Relaxed structures: CdZn3O4

In CdZn3O4, one Cd atom in 4 was replaced by Mg, Cu or Ag. All runs used one cell of 32 atoms, in which the atoms and the lattice relaxed.

CdZn3O4 (Pmn21), relaxed in r2SCAN+D3(BJ)-ATM:
{"group": "Pmn2_1", "cell": {"a": 6.642, "b": 5.744, "c": 5.325}, "sites": [["Cd", "2a", 0, 0.8363, 0.0003], ["O", "2a", 0, 0.1975, 0.1294], ["O", "2a", 0, 0.8416, 0.5832], ["O", "4b", 0.2325, 0.3456, 0.6324], ["Zn", "2a", 0, 0.1774, 0.499], ["Zn", "4b", 0.2485, 0.664, 0.501]]}

CdZn3O4 (Pmn21), relaxed in HSEsol:
{"group": "Pmn2_1", "cell": {"a": 6.606, "b": 5.716, "c": 5.295}, "sites": [["Cd", "2a", 0, 0.8363, 0.0007], ["O", "2a", 0, 0.1959, 0.1288], ["O", "2a", 0, 0.8412, 0.5855], ["O", "4b", 0.2334, 0.3448, 0.6314], ["Zn", "2a", 0, 0.177, 0.4991], ["Zn", "4b", 0.2487, 0.6638, 0.5008]]}

Mg substituting for Cd in CdZn3O4 (Pmn21), 1 in 4, relaxed in r2SCAN:
32
Lattice="0 -5.721 5.2992 0 5.725 5.3035 -6.6118 0.002 5.3014" pbc="T T T"
O 0 -0.91 2.212
Zn 0 0.996 2.712
O 0 -4.616 4.573
O -1.631 -1.879 4.685
O 0 0.968 4.694
O -3.332 0.925 4.867
Zn -1.631 -3.765 5.291
Zn -3.296 -1.019 5.3
Mg 0 -0.928 5.285
Zn -1.649 1.905 5.294
Cd 0 4.779 5.324
O -1.516 -3.752 7.259
O -3.322 -1.136 7.274
O 0 -0.905 7.296
O -5.096 1.971 7.261
O -1.54 1.998 7.259
O -3.29 4.587 7.276
Cd -3.3 -4.781 7.943
Zn -1.616 -1.904 7.9
Cd -3.311 0.942 7.945
Zn 0 0.982 7.908
Zn -4.995 3.819 7.902
Zn -4.978 -1.917 8.005
Zn -1.634 3.806 8.007
O -1.77 -1.988 9.869
O -4.842 3.735 9.871
O -4.981 -1.877 9.986
O -3.28 0.927 10.169
Zn -4.98 -3.763 10.592
Zn -3.316 -1.017 10.601
Zn -4.963 1.907 10.596
O -5.072 2 12.561

Mg substituting for Cd in CdZn3O4 (Pmn21), 1 in 4, relaxed in PBEsol:
32
Lattice="0 -5.7102 5.3006 0 5.7139 5.3045 -6.5978 0.0018 5.3026" pbc="T T T"
O 0 -0.911 2.212
Zn 0 0.995 2.712
O 0 -4.61 4.576
O -1.634 -1.881 4.68
O 0 0.971 4.69
O -3.321 0.924 4.861
Zn -1.631 -3.762 5.293
Zn -3.29 -1.014 5.302
Mg 0 -0.929 5.286
Zn -1.644 1.903 5.296
Cd 0 4.771 5.332
O -1.516 -3.745 7.259
O -3.313 -1.129 7.274
O 0 -0.905 7.3
O -5.081 1.967 7.261
O -1.539 1.99 7.26
O -3.285 4.583 7.276
Cd -3.293 -4.772 7.949
Zn -1.613 -1.899 7.907
Zn 0 0.977 7.915
Zn -4.985 3.814 7.909
Zn -4.963 -1.915 8.005
Cd -3.305 0.94 7.951
Zn -1.635 3.797 8.007
O -1.762 -1.981 9.874
O -4.835 3.731 9.876
O -4.964 -1.879 9.983
O -3.276 0.926 10.163
Zn -4.967 -3.76 10.595
Zn -3.308 -1.013 10.604
Zn -4.954 1.904 10.598
O -5.059 1.992 12.562

Mg substituting for Cd in CdZn3O4 (Pmn21), 1 in 4, relaxed in r2SCAN+D3(BJ)-ATM:
32
Lattice="0 -5.708 5.2855 0 5.7123 5.2901 -6.5971 0.0022 5.2878" pbc="T T T"
O 0 -0.908 2.208
Zn 0 0.994 2.706
O 0 -4.606 4.56
O -1.627 -1.874 4.674
O 0 0.966 4.684
O -3.325 0.923 4.856
Zn -1.628 -3.757 5.276
Zn -3.289 -1.016 5.286
Mg 0 -0.926 5.271
Zn -1.645 1.9 5.28
Cd 0 4.768 5.312
O -1.513 -3.744 7.24
O -5.084 1.966 7.242
O -1.536 1.995 7.241
O -3.315 -1.134 7.256
O 0 -0.902 7.276
O -3.282 4.576 7.258
Cd -3.293 -4.77 7.922
Zn -1.612 -1.898 7.878
Cd -3.304 0.94 7.925
Zn 0 0.979 7.887
Zn -4.985 3.812 7.88
Zn -4.967 -1.913 7.985
Zn -1.631 3.797 7.987
O -1.766 -1.984 9.842
O -4.831 3.726 9.845
O -4.97 -1.872 9.962
O -3.273 0.926 10.144
Zn -4.97 -3.755 10.564
Zn -3.308 -1.014 10.574
Zn -4.952 1.903 10.568
O -5.061 1.997 12.528

Mg substituting for Cd in CdZn3O4 (Pmn21), 1 in 4, relaxed in HSE06:
32
Lattice="0 -5.7421 5.3102 0 5.7453 5.3136 -6.635 0.0016 5.3119" pbc="T T T"
O 0 -0.916 2.2
Zn 0 0.995 2.713
O 0 -4.641 4.588
O -1.634 -1.886 4.695
O 0 0.967 4.704
O -3.342 0.931 4.864
Zn -1.636 -3.78 5.304
Zn -3.305 -1.019 5.31
Mg 0 -0.933 5.297
Zn -1.655 1.911 5.306
Cd 0 4.796 5.324
O -1.529 -3.771 7.28
O -3.333 -1.13 7.293
O 0 -0.911 7.312
O -5.106 1.972 7.282
O -1.552 1.999 7.28
O -3.302 4.614 7.295
Zn -1.626 -1.915 7.918
Zn 0 0.987 7.923
Zn -5.009 3.829 7.919
Cd -3.312 -4.798 7.955
Zn -4.997 -1.924 8.016
Cd -3.323 0.945 7.957
Zn -1.638 3.82 8.018
O -1.771 -1.992 9.897
O -4.864 3.752 9.899
O -5.001 -1.884 10.007
O -3.293 0.932 10.176
Zn -4.999 -3.778 10.616
Zn -3.33 -1.018 10.622
Zn -4.98 1.912 10.618
O -5.083 2.001 12.592

Mg substituting for Cd in CdZn3O4 (Pmn21), 1 in 4, relaxed in HSEsol:
32
Lattice="0 -5.6826 5.2547 0 5.6861 5.2584 -6.5666 0.0017 5.2566" pbc="T T T"
O 0 -0.906 2.182
Zn 0 0.986 2.685
O 0 -4.592 4.541
O -1.624 -1.87 4.644
O 0 0.964 4.654
O -3.307 0.92 4.816
Zn -1.621 -3.742 5.247
Mg 0 -0.924 5.24
Zn -1.638 1.892 5.25
Zn -3.273 -1.009 5.255
Cd 0 4.747 5.272
O -1.513 -3.731 7.203
O -3.299 -1.119 7.216
O 0 -0.901 7.242
O -5.054 1.953 7.204
O -1.536 1.979 7.203
O -3.268 4.565 7.218
Zn -1.608 -1.893 7.835
Zn 0 0.976 7.842
Zn -4.958 3.791 7.837
Cd -3.278 -4.749 7.874
Zn -4.944 -1.904 7.933
Cd -3.288 0.936 7.876
Zn -1.623 3.78 7.935
O -1.752 -1.971 9.793
O -4.814 3.714 9.794
O -4.943 -1.868 9.901
O -3.259 0.922 10.072
Zn -4.946 -3.741 10.504
Zn -3.294 -1.007 10.511
Zn -4.928 1.894 10.506
O -5.031 1.981 12.46

Cu substituting for Cd in CdZn3O4 (Pmn21), 1 in 4, spin-polarized, relaxed in r2SCAN:
32
Lattice="0 -5.7389 5.3059 0 5.7609 5.3293 -6.5533 0.011 5.3176" pbc="T T T"
O 0 -0.889 2.157
Zn 0 0.993 2.73
O 0 -4.638 4.578
O -1.573 -1.901 4.678
O 0 1.009 4.709
O -3.305 0.928 4.889
Zn -1.603 -3.786 5.319
Zn -3.236 -1.007 5.324
Cu 0 -0.945 5.275
Zn -1.64 1.924 5.328
Cd 0 4.795 5.292
O -1.508 -3.751 7.28
O -3.291 -1.118 7.292
O -5.046 1.999 7.291
O -1.53 2.039 7.288
O -3.262 4.632 7.303
O 0 -0.876 7.389
Zn -1.6 -1.907 7.924
Zn 0 1.008 7.932
Zn -4.953 3.843 7.936
Cd -3.278 -4.798 7.974
Zn -4.954 -1.899 8.004
Cd -3.275 0.952 7.986
Zn -1.6 3.851 8.016
O -1.797 -1.992 9.898
O -4.756 3.758 9.91
O -4.98 -1.89 9.995
O -3.249 0.939 10.206
Zn -4.95 -3.775 10.636
Zn -3.317 -0.996 10.642
Zn -4.913 1.935 10.645
O -5.023 2.05 12.605

Cu substituting for Cd in CdZn3O4 (Pmn21), 1 in 4, spin-polarized, relaxed in PBEsol:
32
Lattice="0 -5.6957 5.3048 0 5.7246 5.3358 -6.5611 0.0144 5.3203" pbc="T T T"
O 0 -0.895 2.153
Zn 0 0.977 2.73
O 0 -4.594 4.578
O -1.604 -1.868 4.674
O 0 0.976 4.709
O -3.313 0.934 4.883
Zn -1.607 -3.743 5.317
Zn -3.253 -0.997 5.324
Cu 0 -0.924 5.326
Zn -1.639 1.901 5.328
Cd 0 4.767 5.308
O -1.508 -3.726 7.279
O -3.296 -1.105 7.291
O -5.054 1.984 7.294
O -1.532 2.021 7.286
O -3.265 4.605 7.306
O 0 -0.872 7.377
Zn -1.608 -1.885 7.929
Zn 0 1.007 7.945
Zn -4.953 3.825 7.945
Cd -3.281 -4.754 7.978
Zn -4.955 -1.881 8.017
Cd -3.28 0.956 7.993
Zn -1.606 3.829 8.032
O -1.782 -1.973 9.899
O -4.779 3.737 9.914
O -4.957 -1.854 9.994
O -3.248 0.949 10.203
Zn -4.954 -3.729 10.637
Zn -3.308 -0.982 10.645
Zn -4.922 1.915 10.649
O -5.029 2.035 12.606

Cu substituting for Cd in CdZn3O4 (Pmn21), 1 in 4, spin-polarized, relaxed in r2SCAN+D3(BJ)-ATM:
32
Lattice="0 -5.7275 5.2921 0 5.75 5.316 -6.5373 0.0112 5.304" pbc="T T T"
O 0 -0.886 2.152
Zn 0 0.991 2.724
O 0 -4.63 4.565
O -1.569 -1.897 4.668
O 0 1.008 4.698
O -3.297 0.926 4.878
Zn -1.599 -3.778 5.304
Zn -3.228 -1.005 5.31
Cu 0 -0.939 5.26
Zn -1.637 1.921 5.314
Cd 0 4.784 5.279
O -1.504 -3.744 7.261
O -3.284 -1.116 7.273
O -5.033 1.995 7.273
O -1.526 2.036 7.269
O -3.253 4.623 7.285
O 0 -0.874 7.369
Zn -1.596 -1.903 7.902
Zn 0 1.006 7.911
Zn -4.942 3.836 7.914
Cd -3.27 -4.789 7.954
Zn -4.942 -1.895 7.985
Cd -3.267 0.95 7.966
Zn -1.596 3.844 7.997
O -1.794 -1.988 9.871
O -4.743 3.751 9.883
O -4.968 -1.886 9.972
O -3.24 0.937 10.182
Zn -4.938 -3.767 10.608
Zn -3.309 -0.994 10.614
Zn -4.9 1.933 10.618
O -5.011 2.048 12.573

Cu substituting for Cd in CdZn3O4 (Pmn21), 1 in 4, spin-polarized, relaxed in HSE06:
32
Lattice="0 -5.7584 5.3188 0 5.7765 5.338 -6.5885 0.009 5.3284" pbc="T T T"
O 0 -0.898 2.157
Zn 0 0.995 2.727
O 0 -4.662 4.597
O -1.579 -1.905 4.691
O 0 1.006 4.718
O -3.321 0.934 4.883
Zn -1.611 -3.8 5.331
Zn -3.257 -1.01 5.334
Cu 0 -0.954 5.278
Zn -1.65 1.929 5.338
Cd 0 4.811 5.303
O -1.523 -3.77 7.302
O -3.308 -1.115 7.312
O -5.065 1.997 7.311
O -1.545 2.032 7.308
O -3.28 4.653 7.321
O 0 -0.886 7.402
Zn -1.613 -1.916 7.945
Cd -3.294 -4.813 7.985
Zn -4.978 -1.911 8.016
Cd -3.294 0.954 7.995
Zn 0 1.009 7.951
Zn -4.976 3.851 7.955
Zn -1.61 3.856 8.025
O -1.792 -1.994 9.929
O -4.796 3.774 9.939
O -5.01 -1.896 10.019
O -3.267 0.943 10.211
Zn -4.977 -3.791 10.659
Zn -3.331 -1 10.663
Zn -4.938 1.938 10.666
O -5.044 2.041 12.636

Cu substituting for Cd in CdZn3O4 (Pmn21), 1 in 4, spin-polarized, relaxed in HSEsol:
32
Lattice="0 -5.6978 5.2621 0 5.7166 5.282 -6.5139 0.0094 5.2721" pbc="T T T"
O 0 -0.887 2.137
Zn 0 0.984 2.701
O 0 -4.613 4.545
O -1.558 -1.884 4.642
O 0 0.994 4.669
O -3.284 0.923 4.835
Cu 0 -0.941 5.229
Zn -1.594 -3.76 5.273
Zn -3.219 -0.999 5.277
Zn -1.632 1.91 5.281
Cd 0 4.759 5.25
O -1.504 -3.729 7.222
O -3.271 -1.105 7.233
O -5.01 1.978 7.232
O -1.527 2.014 7.23
O -3.243 4.602 7.243
O 0 -0.875 7.319
Cd -3.257 -4.764 7.902
Zn -4.922 -1.889 7.934
Zn -1.593 -1.896 7.859
Cd -3.257 0.944 7.912
Zn 0 0.999 7.866
Zn -4.921 3.812 7.869
Zn -1.592 3.818 7.944
O -1.775 -1.973 9.82
O -4.739 3.734 9.83
O -4.956 -1.875 9.914
O -3.23 0.932 10.107
Zn -4.92 -3.751 10.545
Zn -3.295 -0.99 10.549
Zn -4.882 1.919 10.553
O -4.987 2.024 12.502

Ag substituting for Cd in CdZn3O4 (Pmn21), 1 in 4, spin-polarized, relaxed in r2SCAN:
32
Lattice="0 -5.7621 5.3463 0 5.7788 5.3642 -6.6023 0.0083 5.3553" pbc="T T T"
O 0 -0.895 2.137
Zn 0 1.009 2.686
O -1.749 -1.999 4.607
O 0 1.189 4.634
O 0 -4.612 4.659
O -3.309 0.915 4.912
Cd 0 4.822 5.264
Zn -1.651 -3.817 5.353
Zn -3.262 -1.011 5.365
Ag 0 -0.968 5.442
Zn -1.651 1.928 5.359
O -1.541 -3.759 7.315
O -3.298 -1.119 7.332
O -5.061 2.011 7.324
O -1.536 2.021 7.324
O -3.304 4.652 7.341
O 0 -0.892 7.758
Cd -3.308 -4.816 8.034
Zn -4.987 -1.908 7.998
Zn -1.647 -1.941 8.036
Cd -3.295 0.954 8.043
Zn 0 1.049 8.043
Zn -4.955 3.829 8.044
Zn -1.615 3.863 8.007
O -4.853 -1.991 9.962
O -1.823 -1.999 10.009
O -4.78 3.772 10.018
O -3.293 0.923 10.267
Zn -4.951 -3.808 10.709
Zn -3.341 -1.003 10.72
Zn -4.952 1.936 10.714
O -5.066 2.029 12.679

Ag substituting for Cd in CdZn3O4 (Pmn21), 1 in 4, spin-polarized, relaxed in PBEsol:
32
Lattice="0 -5.7327 5.347 0 5.7472 5.3625 -6.5998 0.0072 5.3547" pbc="T T T"
O 0 -0.899 2.137
Zn 0 0.996 2.685
O -1.76 -1.98 4.607
O 0 1.16 4.634
O 0 -4.588 4.656
O -3.313 0.915 4.904
Cd 0 4.797 5.277
Zn -1.647 -3.785 5.353
Zn -3.267 -1.007 5.363
Zn -1.652 1.91 5.356
Ag 0 -0.946 5.457
O -1.541 -3.748 7.316
O -3.299 -1.113 7.33
O -5.059 1.992 7.324
O -1.536 2.003 7.318
O -3.301 4.627 7.337
O 0 -0.895 7.741
Cd -3.308 -4.79 8.038
Zn -4.982 -1.9 8.011
Zn -1.65 -1.929 8.032
Cd -3.292 0.95 8.045
Zn 0 1.039 8.042
Zn -4.95 3.811 8.04
Zn -1.618 3.84 8.019
O -4.839 -1.973 9.962
O -1.806 -1.992 10.005
O -4.794 3.748 10.012
O -3.287 0.922 10.258
Zn -4.953 -3.777 10.708
Zn -3.332 -1 10.718
Zn -4.948 1.917 10.71
O -5.063 2.011 12.673

Ag substituting for Cd in CdZn3O4 (Pmn21), 1 in 4, spin-polarized, relaxed in r2SCAN+D3(BJ)-ATM:
32
Lattice="0 -5.7492 5.333 0 5.7671 5.3522 -6.5867 0.009 5.3426" pbc="T T T"
O 0 -0.892 2.129
Zn 0 1.006 2.679
O 0 -4.6 4.647
O -1.743 -1.993 4.595
O 0 1.185 4.623
O -3.302 0.913 4.901
Cd 0 4.811 5.249
Zn -1.648 -3.807 5.339
Zn -1.647 1.923 5.345
Zn -3.252 -1.008 5.351
Ag 0 -0.965 5.438
O -1.537 -3.75 7.296
O -3.291 -1.115 7.315
O -5.049 2.008 7.306
O -1.533 2.019 7.306
O -3.296 4.643 7.324
O 0 -0.888 7.745
Cd -3.3 -4.805 8.015
Zn -4.976 -1.901 7.978
Zn -1.644 -1.937 8.016
Cd -3.287 0.953 8.024
Zn 0 1.05 8.024
Zn -4.942 3.821 8.026
Zn -1.611 3.857 7.988
O -4.844 -1.984 9.937
O -1.82 -1.995 9.985
O -4.767 3.764 9.994
O -3.284 0.922 10.244
Zn -4.939 -3.798 10.682
Zn -3.335 -0.999 10.694
Zn -4.94 1.932 10.688
O -5.053 2.028 12.649

Ag substituting for Cd in CdZn3O4 (Pmn21), 1 in 4, spin-polarized, relaxed in HSE06:
32
Lattice="0 -5.8006 5.3619 0 5.8148 5.377 -6.6117 0.0071 5.3694" pbc="T T T"
O 0 -0.898 2.146
Zn 0 1.022 2.701
O -1.705 -2.013 4.638
O 0 -4.672 4.674
O 0 1.193 4.66
O -3.309 0.921 4.912
Cd 0 4.846 5.289
Zn -1.648 -3.864 5.378
Zn -3.268 -1.01 5.384
Ag 0 -0.97 5.389
Zn -1.656 1.956 5.377
O -1.552 -3.787 7.344
O -3.304 -1.116 7.36
O -5.06 2.021 7.351
O -1.546 2.028 7.354
O -3.308 4.691 7.368
O 0 -0.899 7.72
Zn -4.993 -1.929 8.009
Zn -1.618 3.879 8.017
Cd -3.311 -4.852 8.053
Zn -1.643 -1.953 8.058
Cd -3.301 0.956 8.061
Zn 0 1.041 8.062
Zn -4.969 3.855 8.066
O -4.907 -2.006 10.007
O -1.822 -2.001 10.04
O -4.789 3.807 10.048
O -3.302 0.928 10.281
Zn -4.964 -3.857 10.747
Zn -4.956 1.963 10.746
Zn -3.344 -1.003 10.754
O -5.065 2.035 12.724

Ag substituting for Cd in CdZn3O4 (Pmn21), 1 in 4, spin-polarized, relaxed in HSEsol:
32
Lattice="0 -5.7378 5.3027 0 5.7563 5.3224 -6.5373 0.0092 5.3126" pbc="T T T"
O 0 -0.885 2.12
Zn 0 1.009 2.672
O 0 -4.62 4.621
O -1.679 -1.987 4.587
O 0 1.176 4.612
O -3.273 0.912 4.862
Cd 0 4.795 5.234
Zn -1.631 -3.82 5.316
Zn -3.225 -0.999 5.325
Ag 0 -0.957 5.348
Zn -1.638 1.935 5.321
O -1.533 -3.743 7.263
O -3.266 -1.102 7.28
O -5.005 2.004 7.272
O -1.529 2.013 7.276
O -3.271 4.645 7.29
O 0 -0.884 7.639
Zn -4.938 -1.902 7.926
Zn -1.599 3.845 7.935
Cd -3.273 -4.799 7.968
Zn -1.625 -1.931 7.971
Cd -3.264 0.948 7.977
Zn 0 1.037 7.977
Zn -4.912 3.816 7.981
O -4.859 -1.978 9.9
O -1.805 -1.978 9.931
O -4.732 3.769 9.941
O -3.264 0.921 10.175
Zn -4.907 -3.81 10.629
Zn -3.312 -0.989 10.637
Zn -4.899 1.944 10.633
O -5.008 2.023 12.589
